Relaxed structures: Li2BiSbO6

Biaxial strain was applied to Li2BiSbO6 in the (0001) plane. Positive strain is tensile. The atoms and the rest of the lattice relaxed, so that the only stress is the imposed one.

Li2BiSbO6 (R3), -1.6% biaxial strain in the (0001) plane, relaxed in PBEsol (VASP):
{"group": "R3", "cell": {"a": 5.266, "c": 14.494}, "sites": [["Bi", "3a", 0, 0, 0.653], ["Li", "3a", 0, 0, 0.1346], ["Li", "3a", 0, 0, 0.8648], ["O", "9b", 0.0017, 0.705, 0.2543], ["O", "9b", 0.0339, 0.3397, 0.4134], ["Sb", "3a", 0, 0, 0.3444]]}

Li2BiSbO6 (R3), -0.8% biaxial strain in the (0001) plane, relaxed in PBEsol (VASP):
{"group": "R3", "cell": {"a": 5.309, "c": 14.448}, "sites": [["Bi", "3a", 0, 0, 0.3467], ["Li", "3a", 0, 0, 0.1333], ["Li", "3a", 0, 0, 0.8666], ["O", "9b", 0.0055, 0.368, 0.9201], ["O", "9b", 0.0397, 0.6705, 0.4124], ["Sb", "3a", 0, 0, 0.6559]]}

Li2BiSbO6 (R3), +0.8% biaxial strain in the (0001) plane, relaxed in PBEsol (VASP):
{"group": "R3", "cell": {"a": 5.395, "c": 14.36}, "sites": [["Bi", "3a", 0, 0, 0.3461], ["Li", "3a", 0, 0, 0.1295], ["Li", "3a", 0, 0, 0.8687], ["O", "9b", 0.0037, 0.3692, 0.9207], ["O", "9b", 0.0422, 0.6742, 0.4123], ["Sb", "3a", 0, 0, 0.6566]]}

Li2BiSbO6 (R3), +1.6% biaxial strain in the (0001) plane, relaxed in PBEsol (VASP):
{"group": "R3", "cell": {"a": 5.438, "c": 14.318}, "sites": [["Bi", "3a", 0, 0, 0.3458], ["Li", "3a", 0, 0, 0.1278], ["Li", "3a", 0, 0, 0.8696], ["O", "9b", 0.003, 0.3698, 0.921], ["O", "9b", 0.0433, 0.6758, 0.4123], ["Sb", "3a", 0, 0, 0.657]]}

Li2BiSbO6 (R3), +1.6% biaxial strain in the (0001) plane, other dimensions held, relaxed in PBEsol (VASP):
{"group": "R3", "cell": {"a": 5.438, "c": 14.404}, "sites": [["Bi", "3a", 0, 0, 0.3454], ["Li", "3a", 0, 0, 0.1272], ["Li", "3a", 0, 0, 0.8698], ["O", "9b", 0.0025, 0.3696, 0.9214], ["O", "9b", 0.0433, 0.6763, 0.412], ["Sb", "3a", 0, 0, 0.6573]]}
